Ti4RhAg (P4/mmm)

The starting structure is a calculated one, made by putting other elements into a structure from the Materials Project or the Crystallography Open Database and relaxing it with the learned potential PET-OMat.

How was it computed?
Our DFT code relaxed the cell in r2SCAN, with our DFT code's soft PAW datasets, plane waves to 500 eV, Gaussian smearing of 0.1 eV. A copy was also relaxed with PBEsol (our DFT code).

Computing times, on virtual CPUs of a shared AMD EPYC server
Method | k-points | One run
r2SCAN (our DFT code) | 13×13×4 | 71 s on 1 CPU
PBEsol (our DFT code) | 13×13×4 | 30 s on 1 CPU
r2SCAN+SOC (our DFT code) | 13×13×4 | 87 s on 1 CPU
mBEEF (VASP) | 13×13×4 | not given
HSE06 (our DFT code) | 11×11×3 | 35 s on 4 CPUs
PBEsol+DMFT (w2dynamics) | 16×16×4 | not given
One run is the wall time to compute the 6-atom cell from scratch, at fixed geometry with those k-points, plus any analysis of its bands, orbitals and charges, which differs between methods. DMFT's k-points and times are for primitive cells, which can have fewer atoms, and one run covers its bands and all the iterations of its loop.

The plasma energy is the unscreened one, from the bands' slopes on the Fermi surface, which was sampled on a fine grid of its own, and not on the k-mesh. It is not the plasmon's energy, which is shifted by transitions between bands. Among metals that have been measured, Drude fits to optical data mostly come within 10% of such values for simple and noble metals. They are up to about 40% lower for transition metals and their compounds, and lower still for strongly correlated ones. The mean over directions is a root mean square. The resistivity is only the part that phonons cause in a perfect, ordered crystal, by the Boltzmann equation with harmonic phonons and no thermal expansion. In tests, half of 74 compounds measured 1.1 to 2 times r2SCAN's value, or 1.2 to 2.1 times PBEsol's, in part from their defects. A quarter measured more, carbides often several times as much, and a few about a third less than was computed. The mean over directions is the inverse of the mean conductivity, and is near a polycrystal's value.

Where are the atoms?
The crystal is tetragonal (P4/mmm). Its primitive cell in extended XYZ format, in Å:
6
Lattice="3.0148 0 0 0 3.0148 0 0 0 10.7221" pbc="T T T"
Ti 0 0 3.405
Ti 0 0 7.317
Ti 1.507 1.507 1.608
Ti 1.507 1.507 9.114
Rh 0 0 0
Ag 1.507 1.507 5.361

What does the calculation predict?
Method | Formation energy (eV/atom) | Volume per atom (Å³) | Resistivity from phonons at 300 K (mean over directions), in μΩ cm | Drude plasma energy (mean over directions), in eV
r2SCAN | −0.354 | 16.24 | 24.7 | 3.39
PBEsol | −0.344 | 15.84 | 23.9 | 3.42

It has no band gap in r2SCAN, and the states at the Fermi level are mainly Ti d. It has none in HSE06 either. Dynamical mean-field theory (PBEsol+DMFT in w2dynamics; U = 4.5 eV and J = 0.67 eV on Rh d; U = 3.7 eV and J = 0.57 eV on Ti d) describes the paramagnet at 600 K. Such results depend on U and J. The paramagnet is a Fermi liquid. It has a mass enhancement of 1.2 and no large unscreened d moment.

What is known of its stability?
At 0 K, r2SCAN finds no imaginary vibration in a supercell of 192 atoms.